Relaxed structures: Rb2KTeH

In Rb2KTeH, one Te atom in 8 was replaced by As or Bi. All runs used one cell of 40 atoms, in which the atoms and the lattice relaxed.

Rb2KTeH (P4/mmm), relaxed in HSE06:
{"group": "P4/mmm", "cell": {"a": 5.589, "c": 5.463}, "sites": [["H", "1b", 0, 0, 0.5], ["K", "1a", 0, 0, 0], ["Rb", "2e", 0, 0.5, 0.5], ["Te", "1c", 0.5, 0.5, 0]]}

Rb2KTeH (P4/mmm), relaxed in PBEsol:
{"group": "P4/mmm", "cell": {"a": 5.503, "c": 5.375}, "sites": [["H", "1b", 0, 0, 0.5], ["K", "1a", 0, 0, 0], ["Rb", "2e", 0, 0.5, 0.5], ["Te", "1c", 0.5, 0.5, 0]]}

Rb2KTeH (P4/mmm), relaxed in r2SCAN+D4:
{"group": "P4/mmm", "cell": {"a": 5.535, "c": 5.426}, "sites": [["H", "1b", 0, 0, 0.5], ["K", "1a", 0, 0, 0], ["Rb", "2e", 0, 0.5, 0.5], ["Te", "1c", 0.5, 0.5, 0]]}

Rb2KTeH (P4/mmm), relaxed in HISS:
{"group": "P4/mmm", "cell": {"a": 5.564, "c": 5.442}, "sites": [["H", "1b", 0, 0, 0.5], ["K", "1a", 0, 0, 0], ["Rb", "2e", 0, 0.5, 0.5], ["Te", "1c", 0.5, 0.5, 0]]}

As substituting for Te in Rb2KTeH (P4/mmm), 1 in 8, spin-polarized, relaxed in HSE06:
{"group": "I4/mmm", "cell": {"a": 11.203, "c": 21.679}, "sites": [["As", "2a", 0, 0, 0], ["H", "16m", 0.2499, 0.2499, 0.3749], ["K", "8f", 0.25, 0.25, 0.25], ["K", "8h", 0.2484, 0.2484, 0], ["Rb", "16n", 0, 0.2496, 0.375], ["Rb", "16n", 0, 0.2513, 0.1232], ["Te", "2b", 0, 0, 0.5], ["Te", "4c", 0, 0.5, 0], ["Te", "4d", 0, 0.5, 0.25], ["Te", "4e", 0, 0, 0.2474]]}

As substituting for Te in Rb2KTeH (P4/mmm), 1 in 8, spin-polarized, relaxed in PBEsol:
{"group": "I4/mmm", "cell": {"a": 11.03, "c": 21.328}, "sites": [["As", "2b", 0, 0, 0.5], ["H", "16m", 0.2499, 0.2499, 0.1252], ["K", "8f", 0.25, 0.25, 0.25], ["K", "8h", 0.2473, 0.2473, 0.5], ["Rb", "16n", 0, 0.2497, 0.1247], ["Rb", "16n", 0, 0.2511, 0.3767], ["Te", "2a", 0, 0, 0], ["Te", "4c", 0, 0.5, 0], ["Te", "4d", 0, 0.5, 0.25], ["Te", "4e", 0, 0, 0.2525]]}

As substituting for Te in Rb2KTeH (P4/mmm), 1 in 8, spin-polarized, relaxed in r2SCAN:
{"group": "I4/mmm", "cell": {"a": 11.154, "c": 21.619}, "sites": [["As", "2b", 0, 0, 0.5], ["H", "16m", 0.2499, 0.2499, 0.1251], ["K", "8f", 0.25, 0.25, 0.25], ["K", "8h", 0.2494, 0.2494, 0.5], ["Rb", "16n", 0, 0.2499, 0.1254], ["Rb", "16n", 0, 0.2506, 0.3773], ["Te", "2a", 0, 0, 0], ["Te", "4c", 0, 0.5, 0], ["Te", "4d", 0, 0.5, 0.25], ["Te", "4e", 0, 0, 0.2526]]}

As substituting for Te in Rb2KTeH (P4/mmm), 1 in 8, spin-polarized, relaxed in r2SCAN+D4:
{"group": "I4/mmm", "cell": {"a": 11.092, "c": 21.525}, "sites": [["As", "2a", 0, 0, 0], ["H", "16m", 0.2498, 0.2498, 0.3749], ["K", "8f", 0.25, 0.25, 0.25], ["K", "8h", 0.2498, 0.2498, 0], ["Rb", "16n", 0, 0.25, 0.3745], ["Rb", "16n", 0, 0.2503, 0.1225], ["Te", "2b", 0, 0, 0.5], ["Te", "4c", 0, 0.5, 0], ["Te", "4d", 0, 0.5, 0.25], ["Te", "4e", 0, 0, 0.2474]]}

As substituting for Te in Rb2KTeH (P4/mmm), 1 in 8, spin-polarized, relaxed in HISS:
{"group": "I4/mmm", "cell": {"a": 11.151, "c": 21.602}, "sites": [["As", "2b", 0, 0, 0.5], ["H", "16m", 0.2499, 0.2499, 0.1251], ["K", "8f", 0.25, 0.25, 0.25], ["K", "8h", 0.2484, 0.2484, 0.5], ["Rb", "16n", 0, 0.2496, 0.125], ["Rb", "16n", 0, 0.2512, 0.3768], ["Te", "2a", 0, 0, 0], ["Te", "4c", 0, 0.5, 0], ["Te", "4d", 0, 0.5, 0.25], ["Te", "4e", 0, 0, 0.2525]]}

Bi substituting for Te in Rb2KTeH (P4/mmm), 1 in 8, spin-polarized, relaxed in HSE06:
{"group": "I4/mmm", "cell": {"a": 11.266, "c": 21.771}, "sites": [["Bi", "2b", 0, 0, 0.5], ["H", "16m", 0.2491, 0.2491, 0.1258], ["K", "8f", 0.25, 0.25, 0.25], ["K", "8h", 0.2498, 0.2498, 0.5], ["Rb", "16n", 0, 0.2484, 0.1247], ["Rb", "16n", 0, 0.2567, 0.3743], ["Te", "2a", 0, 0, 0], ["Te", "4c", 0, 0.5, 0], ["Te", "4d", 0, 0.5, 0.25], ["Te", "4e", 0, 0, 0.2521]]}

Bi substituting for Te in Rb2KTeH (P4/mmm), 1 in 8, spin-polarized, relaxed in PBEsol:
{"group": "I4/mmm", "cell": {"a": 11.093, "c": 21.413}, "sites": [["Bi", "2b", 0, 0, 0.5], ["H", "16m", 0.2491, 0.2491, 0.1258], ["K", "8f", 0.25, 0.25, 0.25], ["K", "8h", 0.2499, 0.2499, 0], ["Rb", "16n", 0, 0.2487, 0.1247], ["Rb", "16n", 0, 0.2564, 0.3746], ["Te", "2a", 0, 0, 0], ["Te", "4c", 0, 0.5, 0], ["Te", "4d", 0, 0.5, 0.25], ["Te", "4e", 0, 0, 0.2523]]}

Bi substituting for Te in Rb2KTeH (P4/mmm), 1 in 8, spin-polarized, relaxed in r2SCAN:
{"group": "I4/mmm", "cell": {"a": 11.218, "c": 21.715}, "sites": [["Bi", "2a", 0, 0, 0], ["H", "16m", 0.2492, 0.2492, 0.3743], ["K", "8f", 0.25, 0.25, 0.25], ["K", "8h", 0.249, 0.249, 0.5], ["Rb", "16n", 0, 0.2488, 0.375], ["Rb", "16n", 0, 0.2563, 0.1253], ["Te", "2b", 0, 0, 0.5], ["Te", "4c", 0, 0.5, 0], ["Te", "4d", 0, 0.5, 0.25], ["Te", "4e", 0, 0, 0.2478]]}

Bi substituting for Te in Rb2KTeH (P4/mmm), 1 in 8, spin-polarized, relaxed in r2SCAN+D4:
{"group": "I4/mmm", "cell": {"a": 11.157, "c": 21.623}, "sites": [["Bi", "2b", 0, 0, 0.5], ["H", "16m", 0.2491, 0.2491, 0.1258], ["K", "8f", 0.25, 0.25, 0.25], ["K", "8h", 0.2486, 0.2486, 0], ["Rb", "16n", 0, 0.2488, 0.1251], ["Rb", "16n", 0, 0.2561, 0.3748], ["Te", "2a", 0, 0, 0], ["Te", "4c", 0, 0.5, 0], ["Te", "4d", 0, 0.5, 0.25], ["Te", "4e", 0, 0, 0.2522]]}

Bi substituting for Te in Rb2KTeH (P4/mmm), 1 in 8, spin-polarized, relaxed in HISS:
{"group": "I4/mmm", "cell": {"a": 11.215, "c": 21.698}, "sites": [["Bi", "2b", 0, 0, 0.5], ["H", "16m", 0.2492, 0.2492, 0.1258], ["K", "8f", 0.25, 0.25, 0.25], ["K", "8h", 0.2497, 0.2497, 0], ["Rb", "16n", 0, 0.2484, 0.1248], ["Rb", "16n", 0, 0.2566, 0.3743], ["Te", "2a", 0, 0, 0], ["Te", "4c", 0, 0.5, 0], ["Te", "4d", 0, 0.5, 0.25], ["Te", "4e", 0, 0, 0.252]]}
